Relaxed structures: MnCo4Ni3

Biaxial strain was applied to MnCo4Ni3 in the (100) plane. Positive strain is tensile. The atoms and the rest of the lattice relaxed, so that the only stress is the imposed one.

MnCo4Ni3 (P-4m2), spin-polarized, relaxed in PBEsol (VASP):
{"group": "P-4m2", "cell": {"a": 3.506, "c": 6.904}, "sites": [["Co", "1a", 0, 0, 0], ["Co", "1b", 0.5, 0.5, 0], ["Co", "2g", 0, 0.5, 0.2387], ["Mn", "1d", 0, 0, 0.5], ["Ni", "1c", 0.5, 0.5, 0.5], ["Ni", "2g", 0, 0.5, 0.754]]}

MnCo4Ni3 (P-4m2), -3% biaxial strain in the (100) plane, spin-polarized, relaxed in PBEsol (VASP):
{"group": "Pmm2", "cell": {"a": 3.4, "b": 3.619, "c": 6.697}, "sites": [["Co", "1a", 0, 0, 0.9995], ["Co", "1b", 0, 0.5, 0.2401], ["Co", "1c", 0.5, 0, 0.7591], ["Co", "1d", 0.5, 0.5, 0.0009], ["Mn", "1a", 0, 0, 0.5009], ["Ni", "1b", 0, 0.5, 0.7535], ["Ni", "1c", 0.5, 0, 0.2471], ["Ni", "1d", 0.5, 0.5, 0.4988]]}

MnCo4Ni3 (P-4m2), -1.5% biaxial strain in the (100) plane, spin-polarized, relaxed in PBEsol (VASP):
{"group": "Pmm2", "cell": {"a": 3.453, "b": 3.564, "c": 6.801}, "sites": [["Co", "1a", 0, 0, 0.9997], ["Co", "1b", 0, 0.5, 0.2393], ["Co", "1c", 0.5, 0, 0.7603], ["Co", "1d", 0.5, 0.5, 0.0005], ["Mn", "1a", 0, 0, 0.5004], ["Ni", "1b", 0, 0.5, 0.7538], ["Ni", "1c", 0.5, 0, 0.2466], ["Ni", "1d", 0.5, 0.5, 0.4994]]}

MnCo4Ni3 (P-4m2), +1.5% biaxial strain in the (100) plane, spin-polarized, relaxed in PBEsol (VASP):
{"group": "Pmm2", "cell": {"a": 3.444, "b": 3.558, "c": 7.008}, "sites": [["Co", "1a", 0, 0, 0.9997], ["Co", "1b", 0, 0.5, 0.2383], ["Co", "1c", 0.5, 0, 0.7617], ["Co", "1d", 0.5, 0.5, 0.0007], ["Mn", "1a", 0, 0, 0.5002], ["Ni", "1b", 0, 0.5, 0.7542], ["Ni", "1c", 0.5, 0, 0.2459], ["Ni", "1d", 0.5, 0.5, 0.4994]]}

MnCo4Ni3 (P-4m2), +3% biaxial strain in the (100) plane, spin-polarized, relaxed in PBEsol (VASP):
{"group": "Pmm2", "cell": {"a": 3.38, "b": 3.611, "c": 7.111}, "sites": [["Co", "1a", 0, 0, 0.9993], ["Co", "1b", 0, 0.5, 0.2382], ["Co", "1c", 0.5, 0, 0.7619], ["Co", "1d", 0.5, 0.5, 0.0014], ["Mn", "1a", 0, 0, 0.5004], ["Ni", "1b", 0, 0.5, 0.7543], ["Ni", "1c", 0.5, 0, 0.2458], ["Ni", "1d", 0.5, 0.5, 0.4987]]}

MnCo4Ni3 (P-4m2), +3% biaxial strain in the (100) plane, other dimensions held, spin-polarized, relaxed in PBEsol (VASP):
{"group": "Pmm2", "cell": {"a": 3.505, "b": 3.611, "c": 7.111}, "sites": [["Co", "1a", 0, 0, 0.9997], ["Co", "1b", 0, 0.5, 0.2364], ["Co", "1c", 0.5, 0, 0.7638], ["Co", "1d", 0.5, 0.5, 0.0006], ["Mn", "1a", 0, 0, 0.5001], ["Ni", "1b", 0, 0.5, 0.7551], ["Ni", "1c", 0.5, 0, 0.2448], ["Ni", "1d", 0.5, 0.5, 0.4994]]}
